Monoclinic C3H3BrN2O3 from first principles

The starting structure is Crystallography Open Database 4038248.

HSE06+D3: hybrid DFT (VASP), gave the structure
r2SCAN+D3(BJ): meta-GGA DFT (our DFT code), relaxed for itself
MACE-MPA-0+D3(BJ): machine-learned potential, relaxed for itself

Computing times, on virtual CPUs of a shared AMD EPYC server
Method | k-points | One run
HSE06+D3 (VASP) | 3×3×3 | not given
r2SCAN+D3(BJ) (our DFT code) | 3×3×3 | 35 s on 1 CPU
mBEEF (VASP) | 3×3×3 | not given
r2SCAN+rVV10 (our DFT code) | 3×3×3 | 19 s on 1 CPU
LC-ωPBE (VASP) | 2×2×2 | not given
MACE-MPA-0+D3(BJ) | n/a | under 1 s on 1 CPU
One run is the wall time to compute the 24-atom cell from scratch, at fixed geometry with those k-points, plus any analysis of its bands, orbitals and charges, which differs between methods. Semilocal runs correct the energies, forces and stresses of HSE06+D3 (VASP) for a coarse k-mesh, and a single run's time leaves them out.

The formation energy's elemental references include the Br2 molecule and diamond-cubic C. HSE06+D3 (VASP): In tests on layered crystals, this functional mostly had a layer's own lattice within 1%, but put the layers 2 to 3% too far apart. The HSE06+D3 k-mesh is coarse, which can put its gap about 0.05 eV off.

The crystal is monoclinic, P21/m (No. 11), with a = 6.839 Å, b = 6.386 Å, c = 7.035 Å, β = 106.7°. Its sites are H 2e (0.199, 1/4, 0.219), 4f (0.002, 0.110, 0.283); C 2e (0.404, 3/4, 0.233), 2e (0.039, 1/4, 0.213), 2e (0.270, 3/4, 0.037); N 2e (0.628, 1/4, 0.094), 2e (0.409, 1/4, 0.784); O 2e (0.929, 1/4, 0.005), 2e (0.576, 3/4, 0.012), 2e (0.238, 1/4, 0.666); Br 2e (0.652, 1/4, 0.527).

Method | Band gap (eV) | Formation energy (eV/atom) | Volume per atom (Å³) | Harmonic-mean electron mass (m_e)
HSE06+D3 | 4.31 | n/a | 12.26 | n/a
r2SCAN+D3(BJ) | 3.32 | −0.115 | 11.74 | 4.551
MACE-MPA-0+D3(BJ) | n/a | −0.269 | 13.18 | n/a

In HSE06+D3 the gap is direct. LC-ωPBE typically makes a semiconductor's gap 4.5 eV too wide. The hybrid LC-ωPBE in the program VASP disagrees on the band gap, giving 9.58 eV. Local-orbital LDA in the program CP2K disagrees on the volume per atom, giving 10.75 Å³.

At 0 K, rVV10 in our DFT code finds no imaginary vibration at the zone centre, though MACE-MPA-0+D3(BJ) finds it unstable, with imaginary vibration at the zone centre (down to 33i cm⁻¹).